InB5N3P3 (Amm2)

InB5N3P3 was built from AlB5N3P3 (Amm2; itself made from BN by substitution) by replacing Al by In.

Our DFT code relaxed the cell in r2SCAN+D3(BJ), with our DFT code's soft PAW datasets, plane waves to 500 eV, Gaussian smearing of 0.02 eV. That geometry also served for the hybrid HSE06@PBE (GPAW).

Computing times, on virtual CPUs of a shared Intel Xeon (Granite Rapids) server
Method | k-points | One run
r2SCAN+D3(BJ) (our DFT code) | 4×6×6 | 2.1 min on 1 CPU
r2SCAN+D3(BJ) (VASP) | 4×6×6 | not given
r2SCAN+rVV10 (VASP) | 4×6×6 | not given
HSE06@PBE (GPAW) | 2×3×3 | not given
One run is the wall time to compute the 12-atom cell from scratch, at fixed geometry with those k-points, plus any analysis of its bands, orbitals and charges, which differs between methods.

A machine-learned potential finds that this structure, once disturbed, distorts and gains at least 389 meV per atom. The formation energy's elemental references include orthorhombic P.

Band gap (eV): r2SCAN+D3(BJ) gives 0.66, HSE06@PBE gives 0.97
Formation energy (eV/atom): r2SCAN+D3(BJ) gives 0.088
Volume per atom (Å³): r2SCAN+D3(BJ) gives 13.55
Harmonic-mean electron mass (m_e): r2SCAN+D3(BJ) gives 0.167

In r2SCAN+D3(BJ) the gap is direct; the valence edge is mainly P p; the conduction edge is mainly B p. Local-orbital LDA in the program CP2K disagrees on the band gap, giving 0.30 eV. PBEsol+D3 in the program GPAW disagrees on the band gap, giving 0.37 eV. The tight-binding model GFN1-xTB has no result, as it relaxes the crystal to another structure.

At 0 K, PBE+D3(BJ) in our DFT code finds it unstable, with imaginary vibration at the zone centre (down to 251i cm⁻¹). In r2SCAN+D3(BJ) it is unstable against its elements.

data_InB5N3P3
_symmetry_space_group_name_H-M 'Amm2'
_symmetry_Int_Tables_number 38
_cell_length_a 6.682
_cell_length_b 9.151
_cell_length_c 5.319
_cell_angle_alpha 90
_cell_angle_beta 90
_cell_angle_gamma 90
loop_
_atom_site_label
_atom_site_fract_x
_atom_site_fract_y
_atom_site_fract_z
B1 0 0.308 0.3885
B2 0.5 0.1411 0.1223
B3 0 0 0.3037
N1 0 0.1646 0.1912
N2 0.5 0 0.046
In1 0.5 0 0.6781
P1 0 0 0.693
P2 0.5 0.1998 0.4376